Relaxed structures: Cu2ZnSiS4

Biaxial strain was applied to Cu2ZnSiS4 in the (100) plane. Positive strain is tensile. The atoms and the rest of the lattice relaxed, so that the only stress is the imposed one.

Cu2ZnSiS4 (Pc), relaxed in r2SCAN+D3(BJ):
{"group": "Pc", "cell": {"a": 6.082, "b": 6.332, "c": 9.518, "beta": 129.68}, "sites": [["Cu", "2a", 0.2424, 0.3289, 0.7488], ["Cu", "2a", 0.9972, 0.1547, 0.9981], ["S", "2a", 0.1533, 0.1748, 0.5014], ["S", "2a", 0.3728, 0.3303, 0.2559], ["S", "2a", 0.6184, 0.1429, 0.9925], ["S", "2a", 0.8606, 0.3266, 0.7384], ["Si", "2a", 0.5005, 0.1732, 0.497], ["Zn", "2a", 0.7436, 0.3254, 0.2446]]}

Cu2ZnSiS4 (Pc), -1.2% biaxial strain in the (100) plane, relaxed in r2SCAN:
{"group": "Pc", "cell": {"a": 6.113, "b": 6.293, "c": 9.458, "beta": 128.9}, "sites": [["Cu", "2a", 0.2418, 0.328, 0.75], ["Cu", "2a", 0.9975, 0.155, 0.9993], ["S", "2a", 0.1541, 0.1758, 0.501], ["S", "2a", 0.3731, 0.3296, 0.255], ["S", "2a", 0.6177, 0.1448, 0.9916], ["S", "2a", 0.8584, 0.3251, 0.7365], ["Si", "2a", 0.5001, 0.1731, 0.4968], ["Zn", "2a", 0.7461, 0.325, 0.2466]]}

Cu2ZnSiS4 (Pc), -1.2% biaxial strain in the (100) plane, relaxed in PBEsol:
{"group": "Pc", "cell": {"a": 6.074, "b": 6.253, "c": 9.386, "beta": 128.95}, "sites": [["Cu", "2a", 0.2423, 0.3282, 0.7503], ["Cu", "2a", 0.9977, 0.155, 0.9991], ["S", "2a", 0.1519, 0.1746, 0.502], ["S", "2a", 0.3696, 0.3313, 0.2521], ["S", "2a", 0.6188, 0.1475, 0.9905], ["S", "2a", 0.8628, 0.3254, 0.7394], ["Si", "2a", 0.5003, 0.1728, 0.4969], ["Zn", "2a", 0.7454, 0.3251, 0.2465]]}

Cu2ZnSiS4 (Pc), -1.2% biaxial strain in the (100) plane, relaxed in r2SCAN+D3(BJ):
{"group": "Pc", "cell": {"a": 6.084, "b": 6.256, "c": 9.404, "beta": 128.92}, "sites": [["Cu", "2a", 0.2415, 0.3279, 0.7502], ["Cu", "2a", 0.9975, 0.1554, 0.9993], ["S", "2a", 0.1538, 0.1756, 0.5011], ["S", "2a", 0.3727, 0.3301, 0.2543], ["S", "2a", 0.6181, 0.1455, 0.9914], ["S", "2a", 0.8592, 0.3254, 0.7371], ["Si", "2a", 0.5001, 0.173, 0.4967], ["Zn", "2a", 0.7459, 0.3249, 0.2467]]}

Cu2ZnSiS4 (Pc), +1.2% biaxial strain in the (100) plane, relaxed in r2SCAN:
{"group": "Pc", "cell": {"a": 6.112, "b": 6.445, "c": 9.478, "beta": 128.86}, "sites": [["Cu", "2a", 0.0029, 0.1537, 0.503], ["Cu", "2a", 0.7486, 0.3295, 0.7524], ["S", "2a", 0.1501, 0.1742, 0.9984], ["S", "2a", 0.3832, 0.3277, 0.7611], ["S", "2a", 0.6309, 0.1396, 0.5063], ["S", "2a", 0.8572, 0.3301, 0.242], ["Si", "2a", 0.5063, 0.1736, 0.0028], ["Zn", "2a", 0.256, 0.3254, 0.2571]]}

Cu2ZnSiS4 (Pc), +1.2% biaxial strain in the (100) plane, relaxed in PBEsol:
{"group": "Pc", "cell": {"a": 6.069, "b": 6.405, "c": 9.397, "beta": 128.88}, "sites": [["Cu", "2a", 0.0038, 0.1539, 0.5032], ["Cu", "2a", 0.7484, 0.3298, 0.7523], ["S", "2a", 0.1454, 0.1727, 0.9971], ["S", "2a", 0.3817, 0.3278, 0.758], ["S", "2a", 0.6343, 0.1425, 0.5075], ["S", "2a", 0.8594, 0.3321, 0.2449], ["Si", "2a", 0.5065, 0.1731, 0.0028], ["Zn", "2a", 0.2557, 0.3256, 0.2572]]}

Cu2ZnSiS4 (Pc), +1.2% biaxial strain in the (100) plane, relaxed in r2SCAN+D3(BJ):
{"group": "Pc", "cell": {"a": 6.081, "b": 6.408, "c": 9.419, "beta": 128.89}, "sites": [["Cu", "2a", 0.0032, 0.1542, 0.5031], ["Cu", "2a", 0.7483, 0.3296, 0.7524], ["S", "2a", 0.1494, 0.1738, 0.9982], ["S", "2a", 0.3827, 0.328, 0.7603], ["S", "2a", 0.6317, 0.1402, 0.5064], ["S", "2a", 0.8579, 0.3307, 0.2426], ["Si", "2a", 0.5063, 0.1736, 0.0028], ["Zn", "2a", 0.2558, 0.3255, 0.2573]]}

Cu2ZnSiS4 (Pc), +2.4% biaxial strain in the (100) plane, relaxed in r2SCAN:
{"group": "Pc", "cell": {"a": 6.113, "b": 6.522, "c": 9.379, "beta": 128.04}, "sites": [["Cu", "2a", 0.0049, 0.1534, 0.5041], ["Cu", "2a", 0.7517, 0.3298, 0.7535], ["S", "2a", 0.1492, 0.1732, 0.9982], ["S", "2a", 0.3823, 0.3292, 0.7601], ["S", "2a", 0.6293, 0.1367, 0.5053], ["S", "2a", 0.8543, 0.3306, 0.2406], ["Si", "2a", 0.5063, 0.1741, 0.0026], ["Zn", "2a", 0.2571, 0.325, 0.2588]]}

Cu2ZnSiS4 (Pc), +2.4% biaxial strain in the (100) plane, relaxed in PBEsol:
{"group": "Pc", "cell": {"a": 6.068, "b": 6.481, "c": 9.291, "beta": 128.04}, "sites": [["Cu", "2a", 0.0059, 0.1538, 0.5043], ["Cu", "2a", 0.7516, 0.33, 0.7534], ["S", "2a", 0.1442, 0.1714, 0.9968], ["S", "2a", 0.3807, 0.3294, 0.7569], ["S", "2a", 0.6328, 0.1397, 0.5065], ["S", "2a", 0.8565, 0.3328, 0.2436], ["Si", "2a", 0.5064, 0.1736, 0.0027], ["Zn", "2a", 0.2569, 0.3254, 0.259]]}

Cu2ZnSiS4 (Pc), +2.4% biaxial strain in the (100) plane, relaxed in r2SCAN+D3(BJ):
{"group": "Pc", "cell": {"a": 6.081, "b": 6.484, "c": 9.316, "beta": 128.06}, "sites": [["Cu", "2a", 0.0054, 0.1541, 0.5044], ["Cu", "2a", 0.7516, 0.33, 0.7534], ["S", "2a", 0.1484, 0.1727, 0.998], ["S", "2a", 0.3818, 0.3297, 0.7592], ["S", "2a", 0.63, 0.1372, 0.5054], ["S", "2a", 0.8549, 0.3312, 0.2411], ["Si", "2a", 0.5062, 0.1741, 0.0025], ["Zn", "2a", 0.257, 0.3252, 0.2591]]}

Cu2ZnSiS4 (Pc), +2.4% biaxial strain in the (100) plane, other dimensions held, relaxed in r2SCAN:
{"group": "Pc", "cell": {"a": 6.172, "b": 6.522, "c": 9.586, "beta": 128.76}, "sites": [["Cu", "2a", 0.002, 0.1522, 0.5024], ["Cu", "2a", 0.7493, 0.329, 0.7528], ["S", "2a", 0.1516, 0.1749, 0.9989], ["S", "2a", 0.384, 0.3272, 0.7626], ["S", "2a", 0.6295, 0.1382, 0.506], ["S", "2a", 0.8557, 0.3292, 0.2407], ["Si", "2a", 0.5065, 0.1739, 0.0028], ["Zn", "2a", 0.2566, 0.3251, 0.257]]}

Cu2ZnSiS4 (Pc), +2.4% biaxial strain in the (100) plane, other dimensions held, relaxed in PBEsol:
{"group": "Pc", "cell": {"a": 6.131, "b": 6.481, "c": 9.509, "beta": 128.8}, "sites": [["Cu", "2a", 0.0031, 0.153, 0.5027], ["Cu", "2a", 0.7494, 0.3295, 0.7527], ["S", "2a", 0.1464, 0.173, 0.9974], ["S", "2a", 0.3826, 0.3269, 0.7594], ["S", "2a", 0.6332, 0.1415, 0.5074], ["S", "2a", 0.858, 0.3312, 0.2438], ["Si", "2a", 0.5065, 0.1731, 0.0029], ["Zn", "2a", 0.2561, 0.3256, 0.2569]]}

Cu2ZnSiS4 (Pc), +2.4% biaxial strain in the (100) plane, other dimensions held, relaxed in r2SCAN+D3(BJ):
{"group": "Pc", "cell": {"a": 6.142, "b": 6.484, "c": 9.531, "beta": 128.8}, "sites": [["Cu", "2a", 0.0025, 0.1531, 0.5027], ["Cu", "2a", 0.749, 0.3293, 0.7526], ["S", "2a", 0.1508, 0.1745, 0.9987], ["S", "2a", 0.3836, 0.3274, 0.7618], ["S", "2a", 0.6302, 0.1389, 0.5062], ["S", "2a", 0.8565, 0.3296, 0.2414], ["Si", "2a", 0.5064, 0.1737, 0.0028], ["Zn", "2a", 0.2563, 0.3253, 0.2571]]}
